Relaxed structures from a DFT study of interstitial Ar in BaTiO3 (R3m)

They can include metastable forms and reference structures, such as a clean host or a free molecule. Learned potentials proposed many of the starting structures, and made any amorphous part.

A periodic cell (1 Ar, 26 Ba, 78 O and 26 Ti atoms, charge +4), relaxed in r2SCAN:
131
Lattice="-2.8399 11.4772 -4.6628 -8.5196 -1.6396 -9.3255 -5.6797 6.5584 9.3255" pbc="T T T"
O -11.639 11.055 -11.59
O -9.831 4.113 -11.521
O -9.848 8.957 -11.455
Ti -11.069 9.663 -10.249
O -11.422 8.139 -9.265
Ba -8.375 8.154 -9.265
O -8.468 3.262 -9.227
O -9.946 5.764 -9.185
O -9.907 10.659 -9.224
O -7.107 10.668 -9.226
O -14.177 13.129 -9.225
O -12.787 10.684 -9.094
Ti -8.475 1.731 -8.269
Ti -8.377 11.538 -8.163
Ti -11.255 6.467 -8.083
Ba -5.627 9.838 -7.064
Ba -8.461 4.905 -6.968
O -9.932 2.446 -6.895
O -7.12 2.357 -6.9
O -5.672 4.846 -6.906
O -11.324 4.932 -6.907
O -9.94 7.384 -6.924
O -7.123 7.386 -6.882
O -8.517 9.794 -6.898
Ba -11.342 9.857 -6.899
O -12.778 12.34 -6.869
O -9.977 12.318 -6.892
O -12.796 7.416 -6.841
Ti -11.332 3.233 -5.855
Ti -5.653 3.245 -5.889
Ti -8.505 8.205 -5.915
Ti -11.362 13.151 -5.911
Ba -5.622 6.521 -4.753
Ba -8.607 11.525 -4.685
O -5.773 11.608 -4.713
Ba -8.498 1.605 -4.629
O -5.673 1.604 -4.581
O -9.942 4.089 -4.595
O -7.135 4.075 -4.612
O -4.237 4.121 -4.557
O -8.509 6.512 -4.554
Ba -11.344 6.565 -4.62
O -9.967 9.031 -4.556
O -7.136 9.054 -4.615
Ba -14.172 11.487 -4.645
O -12.772 13.965 -4.556
O -9.915 13.963 -4.554
O -12.753 9.038 -4.525
O -4.356 9.184 -4.481
O -11.358 11.448 -4.544
O -15.57 13.961 -4.537
Ti -5.868 10.076 -3.851
Ti -8.546 4.87 -3.646
Ti -11.362 9.849 -3.564
Ti -14.131 14.776 -3.56
Ti -2.832 4.915 -3.549
O -6.636 6.726 -2.389
O -4.27 0.834 -2.297
O -8.527 3.249 -2.255
Ba -5.648 3.235 -2.328
Ba -11.349 3.297 -2.304
Ba -2.52 8.106 -2.313
Ba -14.157 8.204 -2.319
Ba -8.657 8.257 -2.301
O -6.999 10.703 -2.291
O -3.92 11.405 -2.343
Ba -11.322 13.117 -2.309
Ba -5.758 13.212 -2.279
O -2.842 3.297 -2.248
O -7.203 5.425 -2.169
O -12.754 5.758 -2.231
O -9.989 5.755 -2.23
O -11.362 8.177 -2.197
O -12.721 10.654 -2.208
O -9.838 10.705 -2.215
O -14.094 13.067 -2.208
O -8.499 13.122 -2.233
O -12.711 15.59 -2.224
O -4.222 5.747 -2.126
Ar -5.275 8.651 -2.037
Ti -2.74 1.733 -1.243
Ti -11.338 6.548 -1.24
Ti -14.076 11.463 -1.239
Ti -8.476 11.451 -1.174
Ti -5.478 6.346 -0.863
Ba -14.126 4.916 -0.045
Ba -11.289 9.82 0.037
Ba -8.496 14.764 0.04
O -4.306 2.512 0.105
O -1.416 2.486 0.055
O -11.341 4.903 0.129
Ba -8.54 4.906 0.061
Ba -2.756 4.887 0.057
O -4.247 7.342 0.144
O -12.821 7.371 0.146
O -9.871 7.402 0.114
O -8.457 9.839 0.08
O -12.706 12.281 0.116
O -9.904 12.298 0.101
O -7.057 12.335 0.12
O -11.319 14.705 0.111
O -5.657 4.883 0.184
O -7.056 7.397 0.151
Ba -5.697 9.999 0.353
Ti -8.461 8.165 1.111
Ti -11.291 13.095 1.091
Ti -5.627 13.154 1.143
Ti -5.683 3.163 1.17
O -7.095 4.118 2.449
Ba -11.299 6.547 2.354
O -8.496 6.545 2.429
Ba -5.653 6.565 2.449
O -9.96 9.025 2.438
Ba -8.499 11.48 2.382
O -9.901 13.957 2.447
O -8.512 16.378 2.443
O -4.207 4.15 2.466
O -7.065 9.055 2.476
O -5.682 11.483 2.521
O -7.122 13.979 2.46
Ti -8.468 4.924 3.425
Ti -8.47 14.758 3.437
Ti -5.655 9.84 3.524
Ba -8.482 8.21 4.67
O -7.056 5.762 4.766
O -4.262 5.771 4.775
O -5.661 8.192 4.789
O -7.118 10.688 4.808
O -8.523 13.124 4.802
Ti -5.636 6.562 5.774
O -7.123 7.426 7.081

A periodic cell (1 Ar, 26 Ba, 78 O and 26 Ti atoms, charge +1, atomic moments summing to 0.9 μB), relaxed in r2SCAN:
131
Lattice="-2.8399 11.4772 -4.6628 -8.5196 -1.6396 -9.3255 -5.6797 6.5584 9.3255" pbc="T T T"
O -9.875 9.007 -11.577
O -9.89 4.097 -11.495
Ti -11.311 10.05 -10.294
Ba -8.459 8.122 -9.426
O -9.95 10.813 -9.334
Ba -8.482 -1.577 -9.241
O -8.506 3.277 -9.17
O -9.94 5.723 -9.226
O -11.335 8.185 -9.157
O -12.743 10.669 -9.206
O -7.128 10.646 -9.134
O -14.208 13.097 -9.138
Ti -11.435 6.617 -8.178
Ti -8.521 1.641 -8.144
Ti -8.537 11.32 -7.913
O -9.258 9.456 -7.495
Ba -5.511 9.866 -6.996
O -8.535 0.011 -6.871
Ba -8.516 4.89 -6.906
O -5.684 5.009 -6.89
O -10.038 7.167 -6.854
O -12.818 7.391 -6.856
O -7.17 7.449 -6.904
O -9.891 12.231 -6.864
O -9.961 2.494 -6.811
O -7.078 2.488 -6.824
O -11.397 4.868 -6.843
Ba -11.597 9.942 -6.817
O -12.765 12.337 -6.821
O -7.918 10.221 -6.394
Ti -8.829 8.229 -6.068
Ti -11.362 3.333 -5.827
Ti -5.698 3.136 -5.716
Ti -11.439 13.21 -5.741
O -9.871 8.993 -4.682
Ba -5.57 6.389 -4.585
Ba -11.379 6.585 -4.559
Ba -14.228 11.507 -4.554
Ba -8.527 1.7 -4.517
O -5.669 1.7 -4.542
O -9.92 4.143 -4.489
O -7.109 4.133 -4.501
O -4.209 4.113 -4.484
O -8.515 6.534 -4.518
Ar -7.06 8.863 -4.45
O -12.744 9.039 -4.476
O -4.219 9.039 -4.49
O -11.348 11.448 -4.464
O -5.635 11.454 -4.459
O -12.735 13.935 -4.544
O -15.562 13.951 -4.521
O -9.91 13.976 -4.485
Ba -8.59 11.644 -4.421
Ti -2.818 4.889 -3.469
Ti -8.52 4.994 -3.517
Ti -14.28 14.826 -3.46
Ti -11.462 9.901 -3.394
Ti -5.438 10.102 -3.171
O -4.198 0.962 -2.195
O -8.489 3.246 -2.152
Ba -11.359 3.312 -2.241
Ba -5.692 3.273 -2.228
O -12.744 5.779 -2.161
O -9.95 5.774 -2.157
O -7.075 5.803 -2.177
O -4.279 5.765 -2.162
Ba -14.196 8.202 -2.224
O -11.325 8.185 -2.174
O -5.634 8.224 -2.165
Ba -2.81 8.201 -2.243
O -12.733 10.632 -2.188
O -6.992 10.644 -2.199
O -9.868 10.656 -2.163
O -14.17 13.034 -2.223
Ba -11.371 13.147 -2.224
Ba -5.698 13.223 -2.191
O -12.721 15.601 -2.21
O -2.807 3.303 -2.141
Ba -8.609 8.199 -2.078
O -4.145 10.709 -2.136
O -8.504 13.097 -2.112
Ti -2.841 1.669 -1.153
Ti -11.361 6.565 -1.151
Ti -5.677 6.607 -1.183
Ti -14.277 11.483 -1.107
Ti -8.61 11.555 -1.042
O -11.337 4.911 0.135
Ba -8.513 4.942 0.098
Ba -2.85 4.931 0.094
O -4.253 7.404 0.141
Ba -11.372 9.85 0.137
Ba -5.715 9.88 0.149
O -12.736 12.32 0.143
O -9.912 12.299 0.134
O -11.326 14.765 0.125
Ba -8.549 14.79 0.097
O -4.27 2.504 0.196
O -1.391 2.505 0.18
O -5.677 4.921 0.17
O -12.791 7.411 0.168
O -9.918 7.407 0.181
O -7.124 7.417 0.177
O -8.504 9.824 0.191
O -7.067 12.316 0.175
Ti -5.678 3.363 1.197
Ti -8.533 8.197 1.221
Ti -11.464 13.103 1.274
Ti -5.803 13.222 1.253
Ba -11.338 6.569 2.442
Ba -5.696 6.574 2.42
Ba -8.554 11.49 2.442
O -7.099 4.136 2.49
O -4.257 4.126 2.517
O -8.522 6.559 2.511
O -7.094 9.028 2.527
O -9.957 9.057 2.495
O -5.744 11.44 2.522
O -7.085 13.934 2.471
O -9.895 13.987 2.522
O -8.466 16.388 2.516
Ti -8.542 4.904 3.528
Ti -5.736 9.835 3.529
Ti -8.586 14.827 3.586
O -7.039 5.791 4.829
O -4.264 5.78 4.843
Ba -8.549 8.173 4.772
O -5.663 8.201 4.834
O -7.102 10.652 4.844
O -8.489 13.084 4.85
Ti -5.655 6.597 5.826
O -7.097 7.422 7.176

A periodic cell (1 Ar, 26 Ba, 78 O and 26 Ti atoms, charge +3, atomic moments summing to 0.9 μB), relaxed in r2SCAN:
131
Lattice="-2.8399 11.4772 -4.6628 -8.5196 -1.6396 -9.3255 -5.6797 6.5584 9.3255" pbc="T T T"
O -9.961 9.064 -11.559
O -9.907 4.142 -11.53
Ti -11.372 9.875 -10.583
Ba -8.593 8.278 -9.321
O -8.524 3.278 -9.217
O -9.938 5.752 -9.235
O -11.361 8.176 -9.218
O -12.807 10.708 -9.217
O -9.929 10.711 -9.217
O -7.137 10.713 -9.213
O -14.21 13.108 -9.209
Ti -8.541 1.662 -8.229
Ti -11.356 6.589 -8.204
Ti -8.538 11.523 -8.246
Ba -11.389 9.883 -6.999
Ba -5.713 9.931 -6.969
O -8.522 0.013 -6.894
O -9.97 2.496 -6.883
O -7.074 2.518 -6.894
O -11.364 4.902 -6.889
Ba -8.577 4.917 -6.944
O -5.704 4.969 -6.881
O -12.811 7.391 -6.903
O -9.952 7.389 -6.914
O -8.565 9.84 -6.875
O -12.813 12.323 -6.9
O -10.001 12.344 -6.873
O -7.227 7.44 -6.82
Ti -11.354 3.316 -5.893
Ti -5.697 3.341 -5.896
Ti -11.351 13.177 -5.869
Ti -8.722 8.322 -5.787
Ba -8.504 1.679 -4.653
O -10.05 8.972 -4.665
Ba -8.524 11.539 -4.68
O -5.69 1.649 -4.561
O -9.938 4.115 -4.553
O -7.134 4.128 -4.561
Ba -11.394 6.551 -4.641
Ba -5.702 6.571 -4.585
O -12.865 9.003 -4.607
O -4.278 9.039 -4.571
O -11.424 11.448 -4.557
Ba -14.275 11.546 -4.64
O -5.68 11.471 -4.568
O -15.621 13.991 -4.559
O -12.839 13.984 -4.556
O -4.254 4.144 -4.543
O -8.551 6.527 -4.536
O -7.107 9.061 -4.546
O -9.955 13.946 -4.535
Ti -8.543 4.931 -3.565
Ti -5.666 9.844 -3.622
Ti -11.625 9.868 -3.594
Ti -14.262 14.82 -3.583
Ti -2.872 4.944 -3.522
O -9.838 10.218 -2.672
Ba -11.514 13.281 -2.352
Ba -11.386 3.315 -2.304
Ba -5.699 3.309 -2.316
Ba -8.458 8.069 -2.291
Ba -14.259 8.214 -2.297
Ba -2.854 8.228 -2.321
O -6.953 10.628 -2.263
O -12.763 10.661 -2.258
Ba -5.609 13.19 -2.339
O -4.262 0.871 -2.214
O -8.547 3.26 -2.212
O -2.863 3.285 -2.206
O -7.067 5.74 -2.2
O -12.786 5.774 -2.228
O -9.983 5.756 -2.218
O -4.273 5.755 -2.2
O -11.413 8.175 -2.246
O -5.664 8.156 -2.217
O -4.21 10.699 -2.232
O -8.453 13.043 -2.165
O -14.216 13.103 -2.204
O -12.779 15.656 -2.208
O -9.973 11.207 -1.78
Ti -2.863 1.676 -1.233
Ti -11.393 6.575 -1.249
Ti -5.663 6.574 -1.217
Ti -14.281 11.537 -1.178
Ti -8.05 11.438 -1.147
Ba -0.02 0.03 0
Ba -8.539 4.949 0.025
Ba -2.855 4.939 0.033
O -8.492 9.898 0.038
Ba -8.451 14.958 0.022
O -4.307 2.489 0.125
O -1.41 2.504 0.106
O -11.385 4.937 0.101
O -5.7 4.889 0.137
O -12.818 7.419 0.107
O -9.916 7.449 0.101
O -7.133 7.426 0.117
O -4.228 7.389 0.117
Ba -11.465 9.762 0.062
Ba -5.582 9.799 0.058
O -7.041 12.3 0.104
O -12.745 12.351 0.158
O -11.421 14.757 0.18
Ar -9.853 12.415 0.253
Ti -5.685 3.31 1.111
Ti -8.53 8.219 1.113
Ti -5.577 13.205 1.169
Ti -11.718 13.342 1.384
Ba -11.372 6.6 2.346
Ba -5.694 6.579 2.349
O -4.249 4.122 2.446
O -8.534 6.581 2.427
O -9.967 9.102 2.414
O -7.1 9.051 2.423
O -5.691 11.46 2.442
O -7.18 13.958 2.422
O -8.556 16.389 2.433
O -7.149 4.12 2.477
Ba -8.423 11.444 2.546
O -10.008 13.985 2.465
Ti -8.545 4.978 3.442
Ti -5.687 9.84 3.418
Ti -8.577 14.78 3.407
Ba -8.547 8.232 4.682
O -7.101 5.792 4.772
O -4.299 5.791 4.771
O -5.707 8.2 4.759
O -7.152 10.692 4.796
O -8.542 13.107 4.791
Ti -5.711 6.621 5.763
O -7.142 7.43 7.091

A periodic cell (1 Ar, 12 Ba, 36 O and 12 Ti atoms, charge +2), relaxed in r2SCAN:
61
Lattice="-5.6797 6.5584 -4.6628 2.8399 8.198 4.6628 5.6797 6.5584 -4.6628" pbc="T T T"
O -1.233 11.998 -7.428
Ba 0.03 9.818 -6.959
O 1.599 12.296 -6.951
O -2.827 9.813 -6.914
O 2.872 9.837 -6.88
O 0.152 14.748 -6.902
Ti 0.432 13.154 -5.918
Ti 2.759 8.351 -5.736
Ba -5.628 6.635 -4.66
O 1.477 18.859 -4.727
O -2.768 6.538 -4.559
Ba -0.022 6.645 -4.627
O 2.79 6.58 -4.61
O -4.218 9.032 -4.595
O 4.288 9.037 -4.558
O -1.332 9.097 -4.585
O 1.462 9.056 -4.593
O 0.137 11.518 -4.584
Ba 2.938 11.516 -4.581
O 1.507 13.944 -4.615
O 2.897 16.382 -4.579
Ba 0.138 16.607 -4.643
Ar -1.249 14.08 -4.378
Ti 2.675 5.036 -3.553
Ti 5.681 9.87 -3.484
Ti -0.059 9.997 -3.527
Ti 2.889 14.894 -3.449
Ba 0.005 3.371 -2.264
O 1.495 5.754 -2.285
Ba -2.731 8.309 -2.334
Ba 2.776 8.31 -2.328
O -4.173 10.697 -2.267
O -1.334 10.724 -2.309
Ba 5.638 13.147 -2.295
O -2.785 13.183 -2.268
O 1.441 15.577 -2.303
O 4.259 15.607 -2.27
O -1.319 5.784 -2.223
O 0.056 8.195 -2.22
O 4.309 10.641 -2.227
O 1.498 10.703 -2.212
O 2.891 13.086 -2.22
O -1.419 15.642 -2.209
Ba 0.164 13.1 -2.12
O 4.208 6.211 -1.594
Ti -0.067 6.665 -1.164
Ti 2.866 11.508 -1.181
Ti -2.885 11.632 -1.193
Ti -0.062 16.468 -1.225
Ba -0.034 9.914 0.006
O 0.037 4.882 0.128
Ba 2.741 4.868 0.078
O -1.357 7.403 0.071
O 1.492 7.442 0.14
O -1.335 12.343 0.086
O 1.48 12.317 0.108
O 4.29 12.301 0.058
O 2.851 9.831 0.156
Ti 0.06 13.138 1.099
Ti 2.525 8.418 1.35
O 1.338 9.084 2.473

A periodic cell (12 Ba, 36 O and 12 Ti atoms), relaxed in HSE06:
60
Lattice="-5.6797 6.5584 -4.6628 2.8399 8.198 4.6628 5.6797 6.5584 -4.6628" pbc="T T T"
O -2.84 9.801 -6.877
O 2.84 9.8 -6.877
O -1.383 12.317 -6.876
O 1.385 12.319 -6.878
O 0.001 14.719 -6.877
O 1.456 17.236 -6.876
Ti -0.001 13.112 -5.946
Ba 2.841 11.475 -4.676
O -2.84 6.521 -4.546
O 2.839 6.521 -4.546
O -1.383 9.038 -4.545
O 1.385 9.04 -4.546
O 4.297 9.038 -4.545
O 0.001 11.44 -4.545
O 1.456 13.957 -4.545
O 4.225 13.959 -4.546
O 2.84 16.359 -4.545
Ti -0.001 9.833 -3.614
Ti 5.679 9.833 -3.614
Ti 2.839 14.752 -3.614
Ba -2.838 8.196 -2.344
Ba 2.841 8.196 -2.344
Ba -0.001 13.115 -2.344
Ba 5.679 13.115 -2.344
Ba 2.839 18.034 -2.345
O -1.383 5.759 -2.213
O 1.385 5.761 -2.215
O 0.001 8.161 -2.214
O -1.455 10.68 -2.214
O 1.456 10.678 -2.213
O 4.225 10.68 -2.214
O -2.84 13.08 -2.214
O 2.84 13.08 -2.214
O -1.384 15.597 -2.213
O 1.385 15.599 -2.215
O 4.296 15.597 -2.213
Ti -0.001 6.554 -1.283
Ti -2.841 11.473 -1.282
Ti 2.838 11.473 -1.283
Ti -0.001 16.392 -1.282
Ti 5.679 16.391 -1.282
Ba 2.841 4.917 -0.013
Ba -0.001 9.836 -0.013
Ba 5.679 9.836 -0.013
Ba 2.839 14.754 -0.013
O 1.385 2.482 0.117
O 0.001 4.882 0.118
O 1.456 7.399 0.118
O 4.225 7.401 0.117
O 2.84 9.801 0.117
O -1.384 12.318 0.118
O 1.384 12.32 0.117
O 4.296 12.318 0.118
O 7.064 12.32 0.117
Ti 2.839 8.193 1.048
Ti -0.001 13.112 1.049
Ti 5.678 13.112 1.049
Ba 2.839 11.476 2.318
O 1.385 9.04 2.448
Ba 2.839 8.196 4.65
